Relaxed structures: MgMn6Sn6

The amount of Si in MgMn6Sn6 was varied, by putting it in place of one Sn atom (site 1 of 3) in cells of 39 and 13 atoms. In each cell the atoms and the lattice relaxed.

MgMn6Sn6 (P6/mmm), spin-polarized, relaxed in PBEsol:
{"group": "P6/mmm", "cell": {"a": 5.362, "c": 8.792}, "sites": [["Mg", "1a", 0, 0, 0], ["Mn", "6i", 0, 0.5, 0.2489], ["Sn", "2c", "1/3", "2/3", 0], ["Sn", "2d", "1/3", "2/3", 0.5], ["Sn", "2e", 0, 0, 0.3229]]}

Si substituting for Sn (site 1 of 3) in MgMn6Sn6 (P6/mmm), 5.56% Si, spin-polarized, relaxed in PBEsol:
{"group": "P-62m", "cell": {"a": 9.268, "c": 8.702}, "sites": [["Mg", "3f", 0, 0.698, 0], ["Mn", "6i", 0, 0.1607, 0.2358], ["Mn", "12l", 0.1676, 0.4988, 0.2498], ["Si", "1a", 0, 0, 0], ["Sn", "1b", 0, 0, 0.5], ["Sn", "2c", "1/3", "2/3", 0], ["Sn", "2d", "1/3", "2/3", 0.5], ["Sn", "3f", 0, 0.3418, 0], ["Sn", "3g", 0, 0.3274, 0.5], ["Sn", "6i", 0, 0.6651, 0.3225]]}

Si substituting for Sn (site 1 of 3) in MgMn6Sn6 (P6/mmm), 16.7% Si, spin-polarized, relaxed in PBEsol:
{"group": "P-6m2", "cell": {"a": 5.31, "c": 8.547}, "sites": [["Mg", "1a", 0, 0, 0], ["Mn", "6n", 0.0123, 0.5062, 0.2381], ["Si", "1c", "1/3", "2/3", 0], ["Sn", "1d", "1/3", "2/3", 0.5], ["Sn", "1e", "2/3", "1/3", 0], ["Sn", "1f", "2/3", "1/3", 0.5], ["Sn", "2g", 0, 0, 0.324]]}
